Relaxed structures: LaAlO3

In LaAlO3, every Al atom was replaced by Sc, Ti, Ga or Lu. Each began in the structure of LaAlO3, and the atoms and the lattice relaxed within its symmetry.

LaTiO3 (I4/mcm), unstable to distortion according to a learned potential, relaxed in PBE:
{"group": "I4/mcm", "cell": {"a": 5.553, "c": 8.032}, "sites": [["La", "4b", 0, 0.5, 0.25], ["O", "4a", 0, 0, 0.25], ["O", "8h", 0.1984, 0.3016, 0], ["Ti", "4c", 0, 0, 0]]}

LaGaO3 (I4/mcm), unstable to distortion according to a learned potential, relaxed in PBE:
{"group": "I4/mcm", "cell": {"a": 5.527, "c": 7.919}, "sites": [["Ga", "4c", 0, 0, 0], ["La", "4b", 0, 0.5, 0.25], ["O", "4a", 0, 0, 0.25], ["O", "8h", 0.1939, 0.3061, 0]]}

LaGaO3 (I4/mcm), held on the lattice of LaAlO3, relaxed in PBE:
{"group": "I4/mcm", "cell": {"a": 5.39, "c": 7.674}, "sites": [["Ga", "4c", 0, 0, 0], ["La", "4b", 0, 0.5, 0.25], ["O", "4a", 0, 0, 0.25], ["O", "8h", 0.1984, 0.3016, 0]]}
